Relaxed structures: Mn2FeNi3

A uniaxial stress strained Mn2FeNi3 along [100]. Positive strain is tensile. Indices refer to the conventional cell of the ordered crystal (Pmmm). On the tetragonal axes of the simpler crystal in which Mn and Fe aren't told apart, [100] is of the type <100>. The atoms and the rest of the lattice relaxed, so that the only stress is the imposed one.

Mn2FeNi3 (Pmmm), spin-polarized, relaxed in PBEsol (VASP):
{"group": "Pmmm", "cell": {"a": 2.434, "b": 3.562, "c": 7.314}, "sites": [["Fe", "1c", 0, 0, 0.5], ["Mn", "2q", 0, 0, 0.164], ["Ni", "1f", 0.5, 0.5, 0], ["Ni", "2t", 0.5, 0.5, 0.3322]]}

Mn2FeNi3 (Pmmm), -1% uniaxial strain along [100], spin-polarized, relaxed in PBEsol (VASP):
{"group": "Pmmm", "cell": {"a": 2.408, "b": 3.583, "c": 7.3}, "sites": [["Fe", "1c", 0, 0, 0.5], ["Mn", "2q", 0, 0, 0.164], ["Ni", "1f", 0.5, 0.5, 0], ["Ni", "2t", 0.5, 0.5, 0.3321]]}

Mn2FeNi3 (Pmmm), -2% uniaxial strain along [100], spin-polarized, relaxed in PBEsol (VASP):
{"group": "Pmmm", "cell": {"a": 2.383, "b": 3.603, "c": 7.29}, "sites": [["Fe", "1c", 0, 0, 0.5], ["Mn", "2q", 0, 0, 0.1638], ["Ni", "1f", 0.5, 0.5, 0], ["Ni", "2t", 0.5, 0.5, 0.3319]]}

Mn2FeNi3 (Pmmm), -3% uniaxial strain along [100], spin-polarized, relaxed in PBEsol (VASP):
{"group": "Pmmm", "cell": {"a": 2.359, "b": 3.631, "c": 7.26}, "sites": [["Fe", "1c", 0, 0, 0.5], ["Mn", "2q", 0, 0, 0.1631], ["Ni", "1f", 0.5, 0.5, 0], ["Ni", "2t", 0.5, 0.5, 0.3317]]}

Mn2FeNi3 (Pmmm), -3% uniaxial strain along [100], other dimensions held, spin-polarized, relaxed in PBEsol (VASP):
{"group": "Pmmm", "cell": {"a": 2.359, "b": 3.563, "c": 7.308}, "sites": [["Fe", "1c", 0, 0, 0.5], ["Mn", "2q", 0, 0, 0.1641], ["Ni", "1f", 0.5, 0.5, 0], ["Ni", "2t", 0.5, 0.5, 0.3319]]}
